Relaxed structures: Mn

In pure Mn, one Mn atom in 29 (site 3 of 4) was replaced by Zn or Cd. All runs used one cell of 29 atoms, in which the atoms and the lattice relaxed.

Zn substituting for Mn (site 3 of 4) in Mn (I-43m), 1 in 29, spin-polarized, relaxed in PBEsol (doubtful):
29
Lattice="-4.2349 4.2586 4.2586 4.2581 -4.2313 4.2544 4.2581 4.2544 -4.2313" pbc="T T T"
Mn 3.513 3.509 -1.817
Mn 1.244 3.942 -1.211
Mn 8.498 0.028 0.028
Mn 3.028 3.098 0.319
Zn 2.392 0.752 0.752
Mn 0.722 2.455 0.801
Mn -0.741 6.122 0.789
Mn -1.176 3.952 1.234
Mn 1.24 4.584 1.24
Mn 4.644 1.259 1.259
Mn 6.925 1.552 1.552
Mn 1.576 6.95 1.582
Mn 5.013 3.527 1.854
Mn 0.722 0.801 2.455
Mn 2.718 2.679 2.679
Mn -0.275 5.484 3.04
Mn 3.028 0.319 3.098
Mn 0.368 3.098 3.098
Mn -1.871 3.378 3.378
Mn 3.513 -1.817 3.509
Mn 5.013 1.854 3.527
Mn 1.893 5.027 3.514
Mn 1.244 -1.211 3.942
Mn -1.176 1.234 3.952
Mn 1.24 1.24 4.584
Mn 1.893 3.514 5.027
Mn -0.275 3.04 5.484
Mn -0.741 0.789 6.122
Mn 1.576 1.582 6.95

Zn substituting for Mn (site 3 of 4) in Mn (I-43m), 1 in 29, spin-polarized, relaxed in r2SCAN (doubtful):
29
Lattice="-4.5867 4.6218 4.6218 4.6254 -4.5978 4.6364 4.6254 4.6364 -4.5978" pbc="T T T"
Mn 3.794 3.72 -1.998
Mn 1.38 4.294 -1.345
Mn 0.835 6.622 -0.786
Mn 3.342 3.358 0.354
Mn 0.835 2.699 0.822
Zn 2.608 0.902 0.902
Mn -0.854 6.634 0.913
Mn -1.302 4.345 1.34
Mn 5.009 1.392 1.392
Mn 1.382 4.978 1.353
Mn -1.612 1.628 1.628
Mn 1.627 7.6 1.649
Mn 0.835 0.822 2.699
Mn 3.031 3.017 3.017
Mn 0.404 3.284 3.284
Mn -0.289 5.962 3.31
Mn 3.342 0.354 3.358
Mn 3.794 -1.998 3.72
Mn -1.937 3.761 3.761
Mn 2.041 5.469 3.765
Mn 1.38 -1.345 4.294
Mn -1.302 1.34 4.345
Mn 4.615 4.65 4.65
Mn 1.382 1.353 4.978
Mn 2.041 3.765 5.469
Mn -0.289 3.31 5.962
Mn 0.835 -0.786 6.622
Mn -0.854 0.913 6.634
Mn 1.627 1.649 7.6

Cd substituting for Mn (site 3 of 4) in Mn (I-43m), 1 in 29, spin-polarized, relaxed in PBEsol (doubtful):
29
Lattice="-4.26 4.2994 4.2994 4.2956 -4.2535 4.2888 4.2956 4.2888 -4.2535" pbc="T T T"
Mn 3.539 3.554 -1.811
Mn 1.268 3.985 -1.206
Mn 3.09 3.192 0.324
Cd 2.416 0.741 0.741
Mn 0.681 2.538 0.837
Mn 1.265 4.613 1.248
Mn 4.763 1.287 1.287
Mn -1.184 3.999 1.274
Mn 7.008 1.561 1.561
Mn 1.578 6.963 1.644
Mn 5.062 3.571 1.867
Mn 3.54 5.093 1.924
Mn 0.681 0.837 2.538
Mn 2.735 2.719 2.719
Mn -0.212 5.577 3.014
Mn 3.09 0.324 3.192
Mn 0.388 3.166 3.166
Mn -1.888 3.336 3.336
Mn 3.539 -1.811 3.554
Mn 5.062 1.867 3.571
Mn 1.922 5.085 3.556
Mn 1.268 -1.206 3.985
Mn -1.184 1.274 3.999
Mn 4.259 4.305 4.305
Mn 1.265 1.248 4.613
Mn 3.54 1.924 5.093
Mn 1.922 3.556 5.085
Mn -0.212 3.014 5.577
Mn 1.578 1.644 6.963
